Relaxed structures: BiSe

Biaxial strain was applied to BiSe in the (0001) plane. Positive strain is tensile. The atoms and the rest of the lattice relaxed, so that the only stress is the imposed one.

BiSe (P-3m1), +0.5% biaxial strain in the (0001) plane, relaxed in PBE+D3(BJ) (GPAW):
{"group": "P-3m1", "cell": {"a": 4.238, "c": 22.479}, "sites": [["Bi", "2c", 0, 0, 0.1205], ["Bi", "2d", "1/3", "2/3", 0.2859], ["Bi", "2d", "1/3", "2/3", 0.5394], ["Se", "2c", 0, 0, 0.3549], ["Se", "2d", "1/3", "2/3", 0.0535], ["Se", "2d", "1/3", "2/3", 0.7955]]}

BiSe (P-3m1), +1% biaxial strain in the (0001) plane, relaxed in PBE+D3(BJ) (GPAW):
{"group": "P-3m1", "cell": {"a": 4.259, "c": 22.344}, "sites": [["Bi", "2c", 0, 0, 0.1203], ["Bi", "2d", "1/3", "2/3", 0.2859], ["Bi", "2d", "1/3", "2/3", 0.5395], ["Se", "2c", 0, 0, 0.3549], ["Se", "2d", "1/3", "2/3", 0.0534], ["Se", "2d", "1/3", "2/3", 0.7956]]}

BiSe (P-3m1), +1.5% biaxial strain in the (0001) plane, relaxed in PBE+D3(BJ) (GPAW):
{"group": "P-3m1", "cell": {"a": 4.28, "c": 22.212}, "sites": [["Bi", "2c", 0, 0, 0.1202], ["Bi", "2d", "1/3", "2/3", 0.2859], ["Bi", "2d", "1/3", "2/3", 0.5395], ["Se", "2c", 0, 0, 0.3548], ["Se", "2d", "1/3", "2/3", 0.0534], ["Se", "2d", "1/3", "2/3", 0.7956]]}

BiSe (P-3m1), +1.5% biaxial strain in the (0001) plane, other dimensions held, relaxed in PBE+D3(BJ) (GPAW):
{"group": "P-3m1", "cell": {"a": 4.28, "c": 22.611}, "sites": [["Bi", "2c", 0, 0, 0.1215], ["Bi", "2d", "1/3", "2/3", 0.2859], ["Bi", "2d", "1/3", "2/3", 0.5389], ["Se", "2c", 0, 0, 0.3539], ["Se", "2d", "1/3", "2/3", 0.0555], ["Se", "2d", "1/3", "2/3", 0.795]]}
